Relaxed structures: In4Bi

A uniaxial stress strained In4Bi along [1-100]. Positive strain is tensile. The atoms and the rest of the lattice relaxed, so that the only stress is the imposed one.

In4Bi (P-3m1), relaxed in r2SCAN (our DFT code):
{"group": "P-3m1", "cell": {"a": 3.466, "c": 13.38}, "sites": [["Bi", "1a", 0, 0, 0], ["In", "2d", "1/3", "2/3", 0.2081], ["In", "2d", "1/3", "2/3", 0.5974]]}

In4Bi (P-3m1), relaxed in OFR2 (VASP):
{"group": "P-3m1", "cell": {"a": 3.425, "c": 13.265}, "sites": [["Bi", "1a", 0, 0, 0], ["In", "2d", "1/3", "2/3", 0.2077], ["In", "2d", "1/3", "2/3", 0.5975]]}

In4Bi (P-3m1), relaxed in r2SCAN+SOC (our DFT code):
{"group": "P-3m1", "cell": {"a": 3.491, "c": 13.298}, "sites": [["Bi", "1a", 0, 0, 0], ["In", "2d", "1/3", "2/3", 0.2108], ["In", "2d", "1/3", "2/3", 0.5957]]}

In4Bi (P-3m1), relaxed in HSE06 (our DFT code):
{"group": "P-3m1", "cell": {"a": 3.45, "c": 13.602}, "sites": [["Bi", "1a", 0, 0, 0], ["In", "2d", "1/3", "2/3", 0.207], ["In", "2d", "1/3", "2/3", 0.5964]]}

In4Bi (P-3m1), relaxed in LDA (CP2K):
{"group": "P-3m1", "cell": {"a": 3.4, "c": 13.134}, "sites": [["Bi", "1a", 0, 0, 0], ["In", "2d", "1/3", "2/3", 0.2085], ["In", "2d", "1/3", "2/3", 0.5973]]}

In4Bi (P-3m1), -1.6% uniaxial strain along [1-100], relaxed in r2SCAN (our DFT code):
{"group": "C2/m", "cell": {"a": 5.906, "b": 3.509, "c": 13.405, "beta": 90.58}, "sites": [["Bi", "2a", 0, 0, 0], ["In", "4i", 0.1663, 0.5, 0.2081], ["In", "4i", 0.1698, 0.5, 0.5973]]}

In4Bi (P-3m1), -1.6% uniaxial strain along [1-100], relaxed in PBEsol (our DFT code):
{"group": "C2/m", "cell": {"a": 5.831, "b": 3.457, "c": 13.317, "beta": 90.46}, "sites": [["Bi", "2a", 0, 0, 0], ["In", "4i", 0.1662, 0.5, 0.2074], ["In", "4i", 0.1711, 0.5, 0.5977]]}

In4Bi (P-3m1), -1.6% uniaxial strain along [1-100], relaxed in HSE06 (our DFT code):
{"group": "C2/m", "cell": {"a": 5.88, "b": 3.485, "c": 13.63, "beta": 90.12}, "sites": [["Bi", "2a", 0, 0, 0], ["In", "4i", 0.1649, 0.5, 0.2064], ["In", "4i", 0.1719, 0.5, 0.5967]]}

In4Bi (P-3m1), -1.6% uniaxial strain along [1-100], relaxed in LDA (CP2K):
{"group": "C2/m", "cell": {"a": 5.795, "b": 3.439, "c": 13.164, "beta": 90.45}, "sites": [["Bi", "2a", 0, 0, 0], ["In", "4i", 0.1654, 0.5, 0.2085], ["In", "4i", 0.1718, 0.5, 0.5972]]}

In4Bi (P-3m1), -0.8% uniaxial strain along [1-100], relaxed in r2SCAN (our DFT code):
{"group": "C2/m", "cell": {"a": 5.954, "b": 3.488, "c": 13.391, "beta": 90.28}, "sites": [["Bi", "2a", 0, 0, 0], ["In", "4i", 0.1665, 0.5, 0.208], ["In", "4i", 0.1682, 0.5, 0.5974]]}

In4Bi (P-3m1), -0.8% uniaxial strain along [1-100], relaxed in PBEsol (our DFT code):
{"group": "C2/m", "cell": {"a": 5.878, "b": 3.439, "c": 13.301, "beta": 90.19}, "sites": [["Bi", "2a", 0, 0, 0], ["In", "4i", 0.1665, 0.5, 0.2072], ["In", "4i", 0.169, 0.5, 0.5978]]}

In4Bi (P-3m1), -0.8% uniaxial strain along [1-100], relaxed in HSE06 (our DFT code):
{"group": "C2/m", "cell": {"a": 5.928, "b": 3.467, "c": 13.601, "beta": 90.01}, "sites": [["Bi", "2a", 0, 0, 0], ["In", "4i", 0.1664, 0.5, 0.7931], ["In", "4i", 0.1691, 0.5, 0.4036]]}

In4Bi (P-3m1), -0.8% uniaxial strain along [1-100], relaxed in LDA (CP2K):
{"group": "C2/m", "cell": {"a": 5.842, "b": 3.419, "c": 13.151, "beta": 90.19}, "sites": [["Bi", "2a", 0, 0, 0], ["In", "4i", 0.1661, 0.5, 0.2084], ["In", "4i", 0.1692, 0.5, 0.5973]]}

In4Bi (P-3m1), +0.8% uniaxial strain along [1-100], relaxed in r2SCAN (our DFT code):
{"group": "C2/m", "cell": {"a": 6.05, "b": 3.447, "c": 13.366, "beta": 90.16}, "sites": [["Bi", "2a", 0, 0, 0], ["In", "4i", 0.1646, 0.5, 0.4027], ["In", "4i", 0.1676, 0.5, 0.7918]]}

In4Bi (P-3m1), +0.8% uniaxial strain along [1-100], relaxed in PBEsol (our DFT code):
{"group": "C2/m", "cell": {"a": 5.973, "b": 3.407, "c": 13.257, "beta": 90.16}, "sites": [["Bi", "2a", 0, 0, 0], ["In", "4i", 0.1646, 0.5, 0.4022], ["In", "4i", 0.1673, 0.5, 0.7927]]}

In4Bi (P-3m1), +0.8% uniaxial strain along [1-100], relaxed in HSE06 (our DFT code):
{"group": "C2/m", "cell": {"a": 6.024, "b": 3.436, "c": 13.579, "beta": 90.09}, "sites": [["Bi", "2a", 0, 0, 0], ["In", "4i", 0.1647, 0.5, 0.5963], ["In", "4i", 0.167, 0.5, 0.2071]]}

In4Bi (P-3m1), +0.8% uniaxial strain along [1-100], relaxed in LDA (CP2K):
{"group": "C2/m", "cell": {"a": 5.936, "b": 3.384, "c": 13.118, "beta": 90.13}, "sites": [["Bi", "2a", 0, 0, 0], ["In", "4i", 0.164, 0.5, 0.4028], ["In", "4i", 0.1678, 0.5, 0.7915]]}

In4Bi (P-3m1), +1.6% uniaxial strain along [1-100], relaxed in r2SCAN (our DFT code):
{"group": "C2/m", "cell": {"a": 6.098, "b": 3.431, "c": 13.346, "beta": 90.25}, "sites": [["Bi", "2a", 0, 0, 0], ["In", "4i", 0.1621, 0.5, 0.4029], ["In", "4i", 0.1697, 0.5, 0.7918]]}

In4Bi (P-3m1), +1.6% uniaxial strain along [1-100], relaxed in PBEsol (our DFT code):
{"group": "C2/m", "cell": {"a": 6.021, "b": 3.389, "c": 13.253, "beta": 90.27}, "sites": [["Bi", "2a", 0, 0, 0], ["In", "4i", 0.1617, 0.5, 0.4023], ["In", "4i", 0.1688, 0.5, 0.7927]]}

In4Bi (P-3m1), +1.6% uniaxial strain along [1-100], relaxed in OFR2 (VASP):
{"group": "C2/m", "cell": {"a": 6.026, "b": 3.391, "c": 13.226, "beta": 90.28}, "sites": [["Bi", "2a", 0, 0, 0], ["In", "4i", 0.1635, 0.5, 0.4026], ["In", "4i", 0.1673, 0.5, 0.7922]]}

In4Bi (P-3m1), +1.6% uniaxial strain along [1-100], relaxed in r2SCAN+SOC (our DFT code):
{"group": "C2/m", "cell": {"a": 6.141, "b": 3.443, "c": 13.291, "beta": 90.7}, "sites": [["Bi", "2a", 0, 0, 0], ["In", "4i", 0.1607, 0.5, 0.4042], ["In", "4i", 0.1726, 0.5, 0.7893]]}

In4Bi (P-3m1), +1.6% uniaxial strain along [1-100], relaxed in HSE06 (our DFT code):
{"group": "C2/m", "cell": {"a": 6.071, "b": 3.425, "c": 13.564, "beta": 90.01}, "sites": [["Bi", "2a", 0, 0, 0], ["In", "4i", 0.1621, 0.5, 0.4036], ["In", "4i", 0.1688, 0.5, 0.793]]}

In4Bi (P-3m1), +1.6% uniaxial strain along [1-100], relaxed in LDA (CP2K):
{"group": "C2/m", "cell": {"a": 5.983, "b": 3.368, "c": 13.1, "beta": 90.26}, "sites": [["Bi", "2a", 0, 0, 0], ["In", "4i", 0.1612, 0.5, 0.4029], ["In", "4i", 0.1698, 0.5, 0.7914]]}

In4Bi (P-3m1), +1.6% uniaxial strain along [1-100], other dimensions held, relaxed in r2SCAN (our DFT code):
{"group": "C2/m", "cell": {"a": 6.098, "b": 3.465, "c": 13.382, "beta": 90.0}, "sites": [["Bi", "2a", 0, 0, 0], ["In", "4i", 0.164, 0.5, 0.4028], ["In", "4i", 0.1678, 0.5, 0.7918]]}

In4Bi (P-3m1), +1.6% uniaxial strain along [1-100], other dimensions held, relaxed in PBEsol (our DFT code):
{"group": "C2/m", "cell": {"a": 6.021, "b": 3.421, "c": 13.281, "beta": 90.0}, "sites": [["Bi", "2a", 0, 0, 0], ["In", "4i", 0.1637, 0.5, 0.4022], ["In", "4i", 0.1675, 0.5, 0.7928]]}

In4Bi (P-3m1), +1.6% uniaxial strain along [1-100], other dimensions held, relaxed in HSE06 (our DFT code):
{"group": "C2/m", "cell": {"a": 6.071, "b": 3.45, "c": 13.597, "beta": 90.0}, "sites": [["Bi", "2a", 0, 0, 0], ["In", "4i", 0.1642, 0.5, 0.4037], ["In", "4i", 0.167, 0.5, 0.793]]}

In4Bi (P-3m1), +1.6% uniaxial strain along [1-100], other dimensions held, relaxed in LDA (CP2K):
{"group": "C2/m", "cell": {"a": 5.983, "b": 3.4, "c": 13.138, "beta": 90.0}, "sites": [["Bi", "2a", 0, 0, 0], ["In", "4i", 0.1633, 0.5, 0.4028], ["In", "4i", 0.1682, 0.5, 0.7915]]}
